Relaxed structures: VWSiC3

In VWSiC3, every W atom was replaced by Mo or Ta. Each began in the structure of VWSiC3, and the atoms and the lattice relaxed within its symmetry.

VWSiC3 (P3m1), relaxed in PBEsol (VASP):
{"group": "P3m1", "cell": {"a": 3.092, "c": 8.242}, "sites": [["C", "1a", 0, 0, 0.0171], ["C", "1b", "1/3", "2/3", 0.6471], ["C", "1c", "2/3", "1/3", 0.3223], ["Si", "1c", "2/3", "1/3", 0.0888], ["V", "1b", "1/3", "2/3", 0.4134], ["W", "1a", 0, 0, 0.7613]]}

VWSiC3 (P3m1), relaxed in SCAN (VASP):
{"group": "P3m1", "cell": {"a": 3.098, "c": 8.242}, "sites": [["C", "1a", 0, 0, 0.0175], ["C", "1b", "1/3", "2/3", 0.6486], ["C", "1c", "2/3", "1/3", 0.3212], ["Si", "1c", "2/3", "1/3", 0.0879], ["V", "1b", "1/3", "2/3", 0.4138], ["W", "1a", 0, 0, 0.7611]]}

VWSiC3 (P3m1), relaxed in mBEEF (VASP):
{"group": "P3m1", "cell": {"a": 3.097, "c": 8.254}, "sites": [["C", "1a", 0, 0, 0.6805], ["C", "1b", "1/3", "2/3", 0.9825], ["C", "1c", "2/3", "1/3", 0.3499], ["Si", "1a", 0, 0, 0.9127], ["V", "1c", "2/3", "1/3", 0.5857], ["W", "1b", "1/3", "2/3", 0.2388]]}

VMoSiC3 (P3m1), unstable to distortion according to a learned potential, relaxed in r2SCAN (VASP):
{"group": "P3m1", "cell": {"a": 3.104, "c": 8.252}, "sites": [["C", "1a", 0, 0, 0.6781], ["C", "1b", "1/3", "2/3", 0.9812], ["C", "1c", "2/3", "1/3", 0.3528], ["Mo", "1b", "1/3", "2/3", 0.2395], ["Si", "1a", 0, 0, 0.9122], ["V", "1c", "2/3", "1/3", 0.5862]]}

VMoSiC3 (P3m1), unstable to distortion according to a learned potential, relaxed in PBEsol (VASP):
{"group": "P3m1", "cell": {"a": 3.085, "c": 8.24}, "sites": [["C", "1a", 0, 0, 0.0174], ["C", "1b", "1/3", "2/3", 0.6465], ["C", "1c", "2/3", "1/3", 0.3222], ["Mo", "1a", 0, 0, 0.7616], ["Si", "1c", "2/3", "1/3", 0.0879], ["V", "1b", "1/3", "2/3", 0.4143]]}

VMoSiC3 (P3m1), unstable to distortion according to a learned potential, relaxed in SCAN (VASP):
{"group": "P3m1", "cell": {"a": 3.097, "c": 8.257}, "sites": [["C", "1a", 0, 0, 0.6784], ["C", "1b", "1/3", "2/3", 0.981], ["C", "1c", "2/3", "1/3", 0.3532], ["Mo", "1b", "1/3", "2/3", 0.2391], ["Si", "1a", 0, 0, 0.9127], ["V", "1c", "2/3", "1/3", 0.5856]]}

VMoSiC3 (P3m1), unstable to distortion according to a learned potential, relaxed in mBEEF (VASP):
{"group": "P3m1", "cell": {"a": 3.096, "c": 8.255}, "sites": [["C", "1a", 0, 0, 0.68], ["C", "1b", "1/3", "2/3", 0.9815], ["C", "1c", "2/3", "1/3", 0.3512], ["Mo", "1b", "1/3", "2/3", 0.2389], ["Si", "1a", 0, 0, 0.9131], ["V", "1c", "2/3", "1/3", 0.5853]]}

VTaSiC3 (P3m1), relaxed in PBEsol (VASP):
{"group": "P3m1", "cell": {"a": 3.173, "c": 8.134}, "sites": [["C", "1a", 0, 0, 0.0194], ["C", "1b", "1/3", "2/3", 0.6469], ["C", "1c", "2/3", "1/3", 0.3257], ["Si", "1c", "2/3", "1/3", 0.0896], ["Ta", "1a", 0, 0, 0.7575], ["V", "1b", "1/3", "2/3", 0.4109]]}

VTaSiC3 (P3m1), relaxed in SCAN (VASP):
{"group": "P3m1", "cell": {"a": 3.181, "c": 8.135}, "sites": [["C", "1a", 0, 0, 0.0194], ["C", "1b", "1/3", "2/3", 0.6496], ["C", "1c", "2/3", "1/3", 0.3239], ["Si", "1c", "2/3", "1/3", 0.089], ["Ta", "1a", 0, 0, 0.7571], ["V", "1b", "1/3", "2/3", 0.411]]}

VTaSiC3 (P3m1), relaxed in mBEEF (VASP):
{"group": "P3m1", "cell": {"a": 3.178, "c": 8.15}, "sites": [["C", "1a", 0, 0, 0.6781], ["C", "1b", "1/3", "2/3", 0.9815], ["C", "1c", "2/3", "1/3", 0.3486], ["Si", "1a", 0, 0, 0.912], ["Ta", "1b", "1/3", "2/3", 0.243], ["V", "1c", "2/3", "1/3", 0.5868]]}
